Relaxed structures: MgSc2InN

One point defect at a time was put into MgSc2InN: Sc vacancy; Mg-on-Sc antisite; In vacancy. The perfect cell has 30 atoms. Its lattice was held, and the atoms relaxed.

MgSc2InN (P4/mmm), relaxed in r2SCAN+D3(BJ):
{"group": "P4/mmm", "cell": {"a": 4.43, "c": 4.317}, "sites": [["In", "1c", 0.5, 0.5, 0], ["Mg", "1a", 0, 0, 0], ["N", "1b", 0, 0, 0.5], ["Sc", "2e", 0, 0.5, 0.5]]}

A neutral Sc vacancy in MgSc2InN (P4/mmm), 30-atom cell, relaxed in r2SCAN:
{"group": "C2/m", "cell": {"a": 12.443, "b": 8.902, "c": 9.767, "beta": 107.21}, "sites": [["In", "4i", 0.0827, 0, 0.3325], ["In", "4i", 0.0831, 0.5, 0.3351], ["In", "4i", 0.2479, 0, 0], ["Mg", "4f", 0.25, 0.25, 0.5], ["Mg", "8j", 0.0828, 0.2605, 0.836], ["N", "4g", 0, 0.2353, 0], ["N", "8j", 0.1672, 0.2505, 0.6666], ["Sc", "2a", 0, 0, 0], ["Sc", "4h", 0, 0.2521, 0.5], ["Sc", "4i", 0.1664, 0, 0.6675], ["Sc", "4i", 0.1724, 0.5, 0.6718], ["Sc", "8j", 0.1598, 0.2606, 0.1592]]}

A neutral Sc vacancy in MgSc2InN (P4/mmm), 30-atom cell, relaxed in PBEsol:
{"group": "C2/m", "cell": {"a": 12.373, "b": 8.824, "c": 9.731, "beta": 107.54}, "sites": [["In", "4i", 0.0826, 0, 0.3323], ["In", "4i", 0.0835, 0.5, 0.3359], ["In", "4i", 0.2471, 0, 0.9996], ["Mg", "4f", 0.25, 0.25, 0.5], ["Mg", "8j", 0.0828, 0.2607, 0.8359], ["N", "4g", 0, 0.2358, 0], ["N", "8j", 0.1673, 0.2505, 0.667], ["Sc", "2a", 0, 0, 0], ["Sc", "4h", 0, 0.2524, 0.5], ["Sc", "4i", 0.166, 0, 0.6667], ["Sc", "4i", 0.1728, 0.5, 0.6718], ["Sc", "8j", 0.1602, 0.2612, 0.1596]]}

A neutral Sc vacancy in MgSc2InN (P4/mmm), 30-atom cell, relaxed in r2SCAN+D3(BJ):
{"group": "C2/m", "cell": {"a": 12.371, "b": 8.859, "c": 9.704, "beta": 107.1}, "sites": [["In", "4i", 0.0827, 0, 0.3324], ["In", "4i", 0.083, 0.5, 0.3349], ["In", "4i", 0.248, 0, 0], ["Mg", "4f", 0.25, 0.25, 0.5], ["Mg", "8j", 0.0827, 0.261, 0.836], ["N", "4g", 0, 0.236, 0], ["N", "8j", 0.1672, 0.2505, 0.6667], ["Sc", "2a", 0, 0, 0], ["Sc", "4h", 0, 0.252, 0.5], ["Sc", "4i", 0.1663, 0, 0.6675], ["Sc", "4i", 0.1724, 0.5, 0.6717], ["Sc", "8j", 0.1601, 0.2607, 0.1594]]}

A neutral Mg-on-Sc antisite in MgSc2InN (P4/mmm), 30-atom cell, relaxed in r2SCAN:
{"group": "C2/m", "cell": {"a": 12.443, "b": 8.902, "c": 9.767, "beta": 107.21}, "sites": [["In", "4i", 0.0832, 0, 0.3331], ["In", "4i", 0.0837, 0.5, 0.3349], ["In", "4i", 0.2488, 0, 0.0002], ["Mg", "2b", 0, 0.5, 0], ["Mg", "4f", 0.25, 0.25, 0.5], ["Mg", "8j", 0.0833, 0.2527, 0.834], ["N", "4g", 0, 0.2473, 0], ["N", "8j", 0.1668, 0.25, 0.6667], ["Sc", "2a", 0, 0, 0], ["Sc", "4h", 0, 0.252, 0.5], ["Sc", "4i", 0.1656, 0, 0.6656], ["Sc", "4i", 0.1691, 0.5, 0.6687], ["Sc", "8j", 0.1651, 0.2537, 0.1647]]}

A neutral Mg-on-Sc antisite in MgSc2InN (P4/mmm), 30-atom cell, relaxed in PBEsol:
{"group": "C2/m", "cell": {"a": 12.373, "b": 8.824, "c": 9.731, "beta": 107.54}, "sites": [["In", "4i", 0.0832, 0, 0.3332], ["In", "4i", 0.0838, 0.5, 0.3352], ["In", "4i", 0.2488, 0, 0.0002], ["Mg", "2b", 0, 0.5, 0], ["Mg", "4f", 0.25, 0.25, 0.5], ["Mg", "8j", 0.0833, 0.252, 0.8337], ["N", "4g", 0, 0.2467, 0], ["N", "8j", 0.167, 0.25, 0.6667], ["Sc", "2a", 0, 0, 0], ["Sc", "4h", 0, 0.2519, 0.5], ["Sc", "4i", 0.1656, 0, 0.6652], ["Sc", "4i", 0.169, 0.5, 0.6686], ["Sc", "8j", 0.1654, 0.2533, 0.165]]}

A neutral Mg-on-Sc antisite in MgSc2InN (P4/mmm), 30-atom cell, relaxed in r2SCAN+D3(BJ):
{"group": "C2/m", "cell": {"a": 12.371, "b": 8.859, "c": 9.704, "beta": 107.1}, "sites": [["In", "4i", 0.0832, 0, 0.333], ["In", "4i", 0.0837, 0.5, 0.3348], ["In", "4i", 0.2488, 0, 0.0002], ["Mg", "2b", 0, 0.5, 0], ["Mg", "4f", 0.25, 0.25, 0.5], ["Mg", "8j", 0.0833, 0.2529, 0.834], ["N", "4g", 0, 0.2477, 0], ["N", "8j", 0.1668, 0.25, 0.6667], ["Sc", "2a", 0, 0, 0], ["Sc", "4h", 0, 0.252, 0.5], ["Sc", "4i", 0.1655, 0, 0.6656], ["Sc", "4i", 0.1691, 0.5, 0.6687], ["Sc", "8j", 0.1651, 0.2538, 0.1648]]}

A neutral In vacancy in MgSc2InN (P4/mmm), 30-atom cell, relaxed in r2SCAN:
{"group": "C2/m", "cell": {"a": 12.443, "b": 8.902, "c": 9.767, "beta": 107.21}, "sites": [["In", "2a", 0, 0, 0], ["In", "4i", 0.1658, 0.5, 0.6694], ["In", "4i", 0.1693, 0, 0.6677], ["Mg", "4h", 0, 0.2491, 0.5], ["Mg", "8j", 0.1675, 0.2476, 0.1684], ["N", "4e", 0.25, 0.25, 0], ["N", "8j", 0.0817, 0.2518, 0.331], ["Sc", "4f", 0.25, 0.25, 0.5], ["Sc", "4i", 0.0826, 0.5, 0.3388], ["Sc", "4i", 0.0832, 0, 0.3342], ["Sc", "4i", 0.247, 0, 0.0025], ["Sc", "8j", 0.0849, 0.2466, 0.8294]]}

A neutral In vacancy in MgSc2InN (P4/mmm), 30-atom cell, relaxed in PBEsol:
{"group": "C2/m", "cell": {"a": 12.373, "b": 8.824, "c": 9.731, "beta": 107.54}, "sites": [["In", "2a", 0, 0, 0], ["In", "4i", 0.1659, 0.5, 0.6694], ["In", "4i", 0.1693, 0, 0.6674], ["Mg", "4h", 0, 0.2486, 0.5], ["Mg", "8j", 0.1671, 0.2483, 0.1681], ["N", "4e", 0.25, 0.25, 0], ["N", "8j", 0.0817, 0.2518, 0.3311], ["Sc", "4f", 0.25, 0.25, 0.5], ["Sc", "4i", 0.0826, 0.5, 0.3389], ["Sc", "4i", 0.0832, 0, 0.3341], ["Sc", "4i", 0.2469, 0, 0.0025], ["Sc", "8j", 0.0851, 0.2468, 0.8292]]}

A neutral In vacancy in MgSc2InN (P4/mmm), 30-atom cell, relaxed in r2SCAN+D3(BJ):
{"group": "C2/m", "cell": {"a": 12.371, "b": 8.859, "c": 9.704, "beta": 107.1}, "sites": [["In", "2a", 0, 0, 0], ["In", "4i", 0.1657, 0.5, 0.6694], ["In", "4i", 0.1691, 0, 0.6677], ["Mg", "4h", 0, 0.2495, 0.5], ["Mg", "8j", 0.1677, 0.2474, 0.1684], ["N", "4e", 0.25, 0.25, 0], ["N", "8j", 0.0818, 0.2518, 0.331], ["Sc", "4f", 0.25, 0.25, 0.5], ["Sc", "4i", 0.0828, 0.5, 0.338], ["Sc", "4i", 0.0831, 0, 0.3343], ["Sc", "4i", 0.2475, 0, 0.0021], ["Sc", "8j", 0.0846, 0.2469, 0.8298]]}
